Cubic TeSnO4 from first principles

TeSnO4 was derived from WSnO4 (P213) by replacing W by Te.

We optimised the atoms and lattice with plane-wave r2SCAN in our DFT code, keeping the symmetry. For comparison we relaxed it with the hybrid HSE06 (our DFT code), PBEsol (our DFT code) and the machine-learned potential CHGNet 0.3.0.

Computing times, on virtual CPUs of a shared Intel Xeon server
Method | k-points | One run
r2SCAN (our DFT code) | 4×4×4 | 2 min on 1 CPU
PBEsol (our DFT code) | 4×4×4 | 87 s on 1 CPU
r2SCAN+rVV10 (our DFT code) | 4×4×4 | 68 s on 2 CPUs
ωB97X (VASP) | 3×3×3 | not given
HSE06 (our DFT code) | 4×4×4 | 2.1 min on 8 CPUs
CHGNet 0.3.0 | n/a | under 1 s on 1 CPU
One run is the wall time to compute the 24-atom cell from scratch, at fixed geometry with those k-points, plus any analysis of its bands, orbitals and charges, which differs between methods.

Spin-orbit coupling is left out of the properties listed below, though the crystal holds Te.

Property | Method and value
Band gap (eV) | r2SCAN gives 2.20, HSE06 gives 3.15, PBEsol gives 1.71
Formation energy (eV/atom) | r2SCAN gives −0.974, HSE06 gives −0.855, PBEsol gives −0.932
Volume per atom (Å³) | r2SCAN gives 17.03, HSE06 gives 18.33, PBEsol gives 16.87, CHGNet 0.3.0 gives 17.02
Harmonic-mean electron mass (m_e) | r2SCAN gives 0.956, HSE06 gives 0.816, PBEsol gives 0.955
Harmonic-mean hole mass (m_e) | HSE06 gives 2.15
Highest TO phonon at Γ (cm⁻¹) | r2SCAN gives 787, PBEsol gives 748, CHGNet 0.3.0 gives 699

In r2SCAN the valence edge is mainly Sn s and O p; the conduction edge is mainly O p and Te s. ωB97X typically makes a semiconductor's gap 4.2 eV too wide. The hybrid ωB97X in the program VASP disagrees on the band gap, giving 7.41 eV.

At 0 K, r2SCAN finds a vibration that is very soft or unstable.

Cubic, P213 (No. 198), with a = 7.422 Å
O 4a (0.190, 0.310, 0.690), 12b (0.046, 0.378, 0.279)
Sn 4a (0.329, 0.329, 0.329)
Te 4a (0.169, 0.831, 0.331)

Sn has 3 O at 2.16 Å; Te has 4 O at 1.81 to 1.83 Å.